Relaxed structures: AlCu

The Al and Cu atoms of AlCu were arranged in different patterns on the sites that they share. All patterns used one cell of 8 atoms, and the atoms and the lattice relaxed.

AlCu (Imma), relaxed in PBE (VASP):
{"group": "Imma", "cell": {"a": 5.525, "b": 7.696, "c": 5.177}, "sites": [["Al", "4a", 0, 0, 0], ["Al", "4c", 0.25, 0.25, 0.25], ["Cu", "4b", 0, 0, 0.5], ["Cu", "4d", 0.25, 0.25, 0.75]]}

AlCu (Fd-3m), relaxed in PBE (VASP):
{"group": "Fd-3m", "origin": 2, "cell": {"a": 7.612}, "sites": [["Al", "16c", 0, 0, 0], ["Cu", "16d", 0, 0, 0.5]]}
